Relaxed structures: Mo2Se3Te

The amount of As in Mo2Se3Te was varied, by putting it in place of one Se atom (site 1 of 3) in cells of 24 and 12 atoms. In each cell the atoms and the lattice relaxed.

As substituting for Se (site 1 of 3) in Mo2Se3Te (Pmm2), 8.33% As, relaxed in PBE+D3(BJ) (VASP):
24
Lattice="-3.346 0.0123 5.7855 3.346 0.0123 5.7855 0 12.7493 0.0281" pbc="T T T"
Mo 0 0.048 0.954
Se 0 4.671 1.005
Se 0 8.018 1
Mo -1.675 0.038 3.835
Mo 1.675 0.038 3.835
Te -1.661 4.506 3.894
Te 1.661 4.506 3.894
Te -1.675 8.2 3.875
Te 1.675 8.2 3.875
As 0 1.685 4.794
Se 0 11.156 4.842
Mo 0 6.359 4.906
Mo 0 0.055 6.737
Se 0 4.68 6.783
Se 0 8.037 6.788
Se -1.669 1.694 7.697
Se 1.669 1.694 7.697
Mo -1.671 6.352 7.692
Mo 1.671 6.352 7.692
Se -1.681 11.147 7.714
Se 1.681 11.147 7.714
Se 0 1.684 10.583
Se 0 11.158 10.64
Mo 0 6.36 10.69

As substituting for Se (site 1 of 3) in Mo2Se3Te (Pmm2), 16.7% As, relaxed in PBE+D3(BJ) (VASP):
12
Lattice="-3.3489 0 0 0 -0.0324 -5.7906 0 -12.6254 -0.0742" pbc="T T T"
Mo 0 -12.617 -4.928
Se 0 -8.04 -4.818
Se 0 -4.695 -4.825
Se -1.674 -10.975 -3.975
Mo -1.674 -6.366 -3.91
Se -1.674 -1.643 -3.905
Mo -1.674 -12.62 -2.051
Te -1.674 -8.203 -1.908
Te -1.674 -4.502 -1.95
As 0 -10.968 -1.098
Se 0 -1.606 -0.98
Mo 0 -6.338 -0.914
